HgSiSe (P3m1)

This crystal was modelled from HgSnSe (P3m1) by replacing Sn by Si.

How was it computed?
VASP relaxed the cell in PBEsol, with PBE PAW potentials (Si, Se, Hg), a 450 eV cutoff, Gaussian smearing of 0.1 eV. That geometry also served for the hybrid HSE06 (VASP). A copy was also relaxed with OFR2 (VASP).

Computing times, on virtual CPUs of a shared Intel Xeon server
Method | k-points | One run
PBEsol (VASP) | 11×11×8 | 29 s on 1 CPU
OFR2 (VASP) | 11×11×8 | 39 s on 1 CPU
HSE06 (VASP) | 10×10×8 | 3.4 min on 16 CPUs
RPA@r2SCAN (VASP) | n/a | 34 min on 8 CPUs
One run is the wall time to compute the 3-atom cell from scratch, at fixed geometry with those k-points, plus any analysis of its bands, orbitals and charges, which differs between methods. HSE06 (VASP) takes its exact exchange from every second k-point along each axis. The RPA's time for a cell covers about twenty starts of its program, on the primitive cell and several k-meshes, which count as one run.

A machine-learned potential finds that this structure, once disturbed, distorts and gains at least 6 meV per atom. The Fermi velocity is from interpolated bands, which at times puts it 10 to 20% too low. HSE06 tends to make a metal's bands too wide and its moments too large, so a GGA is often nearer to measurement. OFR2 is an orbital-free form of r2SCAN, made for metals, which takes the density's Laplacian in place of the kinetic energy density. The density of states is a broadened average over interpolated bands, and can be 20% or more from the value at the Fermi level itself.

Where are the atoms?
The crystal is trigonal (P3m1). Its primitive cell in POSCAR format:
HgSiSe
1.0
3.6696 0 0
-1.8348 3.178 0
0 0 5.4977
Se Si Hg
1 1 1
Direct
0.6667 0.3333 0.6031
0.3333 0.6667 0.3473
0 0 0.0166

What is known of its stability?
At 0 K, PBEsol finds no imaginary vibration at the zone centre. The RPA's numerical error is about 5 meV per atom in a crystal with a clear gap and 15 in one without, or at times three times that, so it doesn't resolve smaller differences. In RPA@r2SCAN (VASP), at the PBEsol geometry and so with some strain energy, this crystal's formation energy from the elements is 0.105 eV/atom.

What does the calculation predict?
Formation energy (eV/atom): PBEsol gives 0.006, OFR2 gives 0.044
Volume per atom (Å³): PBEsol gives 21.37, OFR2 gives 22.18
Bulk modulus (GPa): PBEsol gives 46
Density of states at E_F (states/eV per atom): PBEsol gives 0.29, HSE06 gives 0.24, OFR2 gives 0.28
Shear modulus (GPa): PBEsol gives 14
Debye temperature from elasticity (K): PBEsol gives 160
Highest phonon at Γ (cm⁻¹): PBEsol gives 303
Mean Fermi velocity (10⁵ m/s): PBEsol gives 8.4, HSE06 gives 9.5, OFR2 gives 7.4

It has no band gap in PBEsol. It has none in HSE06 either. The machine-learned potential PET-MAD-S 1.6 has no result, as it relaxes the parent to another structure.